Relaxed structures: HfMn6Sn6

Films of HfMn6Sn6 with (10-11) faces were cut to different thicknesses. Each has the bulk's composition, and bare surfaces. The in-plane lattice was held at the bulk's, and all atoms relaxed.

HfMn6Sn6 (P6/mmm), spin-polarized, relaxed in PBEsol:
{"group": "P6/mmm", "cell": {"a": 5.314, "c": 8.817}, "sites": [["Hf", "1a", 0, 0, 0], ["Mn", "6i", 0, 0.5, 0.247], ["Sn", "2c", "1/3", "2/3", 0], ["Sn", "2d", "1/3", "2/3", 0.5], ["Sn", "2e", 0, 0, 0.3285]]}

HfMn6Sn6 (P6/mmm), spin-polarized, relaxed in r2SCAN (doubtful):
{"group": "P6/mmm", "cell": {"a": 5.565, "c": 9.098}, "sites": [["Hf", "1a", 0, 0, 0], ["Mn", "6i", 0, 0.5, 0.246], ["Sn", "2c", "1/3", "2/3", 0], ["Sn", "2d", "1/3", "2/3", 0.5], ["Sn", "2e", 0, 0, 0.3281]]}

The (10-11) surface of HfMn6Sn6 (P6/mmm), 4.1 Å film, spin-polarized, relaxed in PBEsol:
13
Lattice="5.3144 0 0 -2.6572 9.946 0 0 0 15.7205" pbc="T T F"
Sn 2.657 4.578 6.165
Sn 0 1.45 6.483
Mn 0 4.083 6.538
Sn 0 6.833 7.041
Mn -1.28 9.244 7.18
Mn 1.28 9.244 7.18
Hf 2.657 2.133 7.86
Mn 1.377 4.967 8.54
Mn 3.937 4.967 8.54
Sn 2.657 7.379 8.679
Mn 0 0.182 9.182
Sn 0 2.815 9.237
Sn 0 9.634 9.556

The (10-11) surface of HfMn6Sn6 (P6/mmm), 4.1 Å film, spin-polarized, relaxed in r2SCAN (doubtful):
13
Lattice="5.5648 0 0 -2.7824 10.3006 0 0 0 15.7205" pbc="T T F"
Sn 2.782 4.598 6.067
Mn 0 4.228 6.271
Sn 0 1.513 6.554
Sn 0 7.104 7.109
Mn -1.339 9.578 7.2
Mn 1.339 9.578 7.2
Hf 2.782 2.209 7.86
Mn 1.444 5.14 8.521
Mn 4.121 5.14 8.521
Sn 2.782 7.614 8.612
Sn 0 2.905 9.166
Mn 0 0.19 9.449
Sn 0 10.121 9.654

The (10-11) surface of HfMn6Sn6 (P6/mmm), 8.2 Å film, spin-polarized, relaxed in PBEsol:
26
Lattice="5.3144 0 0 -2.6572 9.946 0 0 0 19.8011" pbc="T T F"
Sn 0 1.479 6.387
Sn 2.657 4.61 6.535
Mn 0 4.104 6.834
Sn 0 6.782 6.894
Mn -1.267 9.291 7.032
Mn 1.267 9.291 7.032
Hf 2.657 1.943 7.89
Sn 2.657 7.426 8.423
Mn -1.311 5.121 8.845
Mn 1.311 5.121 8.845
Mn 0 0.207 8.955
Sn 0 2.824 9.221
Sn 0 9.495 9.403
Sn 0 6.85 10.398
Sn 2.657 3.575 10.58
Mn 2.657 6.192 10.846
Mn 1.346 1.277 10.956
Mn 3.968 1.277 10.956
Sn 2.657 8.919 11.379
Hf 0 4.456 11.911
Mn -1.267 7.053 12.77
Mn 1.267 7.053 12.77
Sn 0 9.563 12.907
Mn 2.657 2.295 12.967
Sn 0 1.788 13.266
Sn 2.657 4.919 13.414

The (10-11) surface of HfMn6Sn6 (P6/mmm), 8.2 Å film, spin-polarized, relaxed in r2SCAN (doubtful):
26
Lattice="5.5648 0 0 -2.7824 10.3006 0 0 0 19.8011" pbc="T T F"
Sn 0 1.452 6.279
Sn 2.782 4.637 6.336
Mn 0 4.161 6.498
Sn 0 6.938 6.686
Mn -1.347 9.526 6.805
Mn 1.347 9.526 6.805
Hf 2.782 2.065 7.878
Sn 2.782 7.584 8.174
Mn -1.375 5.226 8.77
Mn 1.375 5.226 8.77
Mn 0 0.115 8.993
Sn 0 2.855 9.084
Sn 0 9.819 9.342
Sn 0 7.108 10.459
Sn 2.782 3.772 10.717
Mn 2.782 6.512 10.808
Mn 1.408 1.401 11.031
Mn 4.157 1.401 11.031
Sn 2.782 9.343 11.628
Hf 0 4.561 11.923
Mn -1.347 7.401 12.997
Mn 1.347 7.401 12.997
Sn 0 9.99 13.115
Mn 2.782 2.466 13.303
Sn 0 1.99 13.465
Sn 2.782 5.175 13.522

The (10-11) surface of HfMn6Sn6 (P6/mmm), 12.2 Å film, spin-polarized, relaxed in PBEsol:
39
Lattice="5.3144 0 0 -2.6572 9.946 0 0 0 23.8818" pbc="T T F"
Sn 0 1.492 6.352
Sn 2.657 4.629 6.567
Mn 0 4.12 6.848
Sn 0 6.785 6.918
Mn -1.267 9.291 7
Mn 1.267 9.291 7
Hf 2.657 1.931 7.877
Sn 2.657 7.423 8.414
Mn 0 0.213 8.892
Mn -1.301 5.151 8.892
Mn 1.301 5.151 8.892
Sn 0 2.824 9.185
Sn 0 9.472 9.366
Sn 2.657 3.553 10.552
Sn 0 6.824 10.582
Mn 1.322 1.292 10.941
Mn 3.992 1.292 10.941
Mn 2.657 6.181 10.908
Sn 2.657 8.868 11.224
Hf 0 4.266 11.941
Sn 0 9.61 12.658
Mn -1.322 7.24 12.941
Mn 1.322 7.24 12.941
Mn 2.657 2.35 12.974
Sn 0 1.707 13.299
Sn 2.657 4.979 13.33
Sn 2.657 9.006 14.515
Sn 0 5.707 14.697
Mn 1.301 3.38 14.989
Mn 4.014 3.38 14.989
Mn 0 8.318 14.99
Sn 2.657 1.108 15.467
Hf 2.657 6.6 16.004
Mn -1.39 9.186 16.882
Mn 1.39 9.186 16.882
Sn 0 1.747 16.964
Mn 0 4.412 17.034
Sn 2.657 3.902 17.314
Sn 0 7.04 17.53
